Relaxed structures: Ca2HgI4

One point defect at a time was put into Ca2HgI4: Ca vacancy; Ca-on-I antisite (site 1 of 2); Hg vacancy. The perfect cell has 28 atoms. Its lattice was held, and the atoms relaxed.

A neutral Ca vacancy in Ca2HgI4 (R-3m), 28-atom cell, relaxed in r2SCAN+rVV10:
{"group": "R3m", "cell": {"a": 8.873, "c": 49.736}, "sites": [["Ca", "3a", 0, 0, 0.5678], ["Ca", "9b", 0.0154, 0.5077, 0.4326], ["Ca", "9b", 0.1672, 0.3343, 0.9009], ["Hg", "3a", 0, 0, 0.0448], ["Hg", "9b", 0.2053, 0.4107, 0.3308], ["I", "3a", 0, 0, 0.1299], ["I", "3a", 0, 0, 0.2713], ["I", "3a", 0, 0, 0.7274], ["I", "3a", 0, 0, 0.8655], ["I", "9b", 0.0157, 0.5078, 0.1301], ["I", "9b", 0.1668, 0.3336, 0.1988], ["I", "9b", 0.1676, 0.3351, 0.6038], ["I", "9b", 0.1729, 0.3458, 0.0576]]}

A neutral Ca vacancy in Ca2HgI4 (R-3m), 28-atom cell, relaxed in rVV10:
{"group": "R3m", "cell": {"a": 8.911, "c": 49.236}, "sites": [["Ca", "3a", 0, 0, 0.5688], ["Ca", "9b", 0.0147, 0.5074, 0.4321], ["Ca", "9b", 0.1669, 0.3337, 0.9013], ["Hg", "3a", 0, 0, 0.0407], ["Hg", "9b", 0.1851, 0.3703, 0.3309], ["I", "3a", 0, 0, 0.1307], ["I", "3a", 0, 0, 0.2723], ["I", "3a", 0, 0, 0.7258], ["I", "3a", 0, 0, 0.8649], ["I", "9b", 0.0183, 0.5092, 0.1301], ["I", "9b", 0.1675, 0.3351, 0.1986], ["I", "9b", 0.1685, 0.337, 0.6053], ["I", "9b", 0.1741, 0.3481, 0.0573]]}

A neutral Ca-on-I antisite (site 1 of 2) in Ca2HgI4 (R-3m), 28-atom cell, spin-polarized, relaxed in r2SCAN+rVV10:
{"group": "R3m", "cell": {"a": 8.873, "c": 49.736}, "sites": [["Ca", "3a", 0, 0, 0.0694], ["Ca", "3a", 0, 0, 0.6594], ["Ca", "3a", 0, 0, 0.9281], ["Ca", "9b", 0.0022, 0.5011, 0.0697], ["Ca", "9b", 0.175, 0.35, 0.2624], ["Hg", "3a", 0, 0, 0.4987], ["Hg", "9b", 0.2042, 0.4083, 0.8333], ["I", "3a", 0, 0, 0.2301], ["I", "3a", 0, 0, 0.3664], ["I", "3a", 0, 0, 0.7719], ["I", "9b", 0.0016, 0.5008, 0.3653], ["I", "9b", 0.0021, 0.501, 0.7714], ["I", "9b", 0.0021, 0.501, 0.6316], ["I", "9b", 0.1681, 0.3362, 0.5583]]}

A neutral Ca-on-I antisite (site 1 of 2) in Ca2HgI4 (R-3m), 28-atom cell, spin-polarized, relaxed in rVV10:
{"group": "R3m", "cell": {"a": 8.911, "c": 49.236}, "sites": [["Ca", "3a", 0, 0, 0.0703], ["Ca", "3a", 0, 0, 0.6572], ["Ca", "3a", 0, 0, 0.9284], ["Ca", "9b", 0.0028, 0.5014, 0.0704], ["Ca", "9b", 0.1733, 0.3465, 0.2617], ["Hg", "3a", 0, 0, 0.499], ["Hg", "9b", 0.178, 0.356, 0.8329], ["I", "3a", 0, 0, 0.2273], ["I", "3a", 0, 0, 0.3662], ["I", "3a", 0, 0, 0.7731], ["I", "9b", 0.0013, 0.5006, 0.3653], ["I", "9b", 0.0021, 0.501, 0.773], ["I", "9b", 0.1667, 0.3334, 0.9654], ["I", "9b", 0.1686, 0.3373, 0.5575]]}

A neutral Hg vacancy in Ca2HgI4 (R-3m), 28-atom cell, relaxed in r2SCAN+rVV10:
{"group": "R-3m", "cell": {"a": 8.873, "c": 49.736}, "sites": [["Ca", "6c", 0, 0, 0.4287], ["Ca", "18h", 0.0002, 0.5001, 0.5706], ["Hg", "9e", 0, 0.5, 0], ["I", "6c", 0, 0, 0.132], ["I", "6c", 0, 0, 0.2732], ["I", "18h", 0.0014, 0.5007, 0.1317], ["I", "18h", 0.0017, 0.5009, 0.7264]]}

A neutral Hg vacancy in Ca2HgI4 (R-3m), 28-atom cell, relaxed in rVV10:
{"group": "R-3m", "cell": {"a": 8.911, "c": 49.236}, "sites": [["Ca", "6c", 0, 0, 0.4284], ["Ca", "18h", 0.0004, 0.5002, 0.5705], ["Hg", "9e", 0, 0.5, 0], ["I", "6c", 0, 0, 0.133], ["I", "6c", 0, 0, 0.2738], ["I", "18h", 0.0022, 0.5011, 0.1325], ["I", "18h", 0.003, 0.5015, 0.7256]]}
